Relaxed structures: Pt5S7Se3

The amount of Fe in Pt5S7Se3 was varied, by putting it in place of one Pt atom (site 1 of 5) in cells of 45 and 15 atoms. In each cell the atoms and the lattice relaxed.

Fe substituting for Pt (site 1 of 5) in Pt5S7Se3 (P3m1), 20% Fe, spin-polarized, relaxed in rev-vdW-DF2 (VASP):
15
Lattice="3.5927 0 0 -1.7963 3.1113 0 0 0 24.7842" pbc="T T T"
Fe 0 2.074 0.192
S 1.796 1.037 1.203
S 0 0 3.635
Pt 0 2.074 4.861
S 1.796 1.037 6.071
S 0 0 8.472
Pt 0 2.074 9.691
S 1.796 1.037 10.912
Se 0 0 13.482
Pt 0 2.074 14.88
Se 1.796 1.037 16.278
S 0 0 18.824
Pt 0 2.074 20.043
S 1.796 1.037 21.271
Se 0 0 23.676
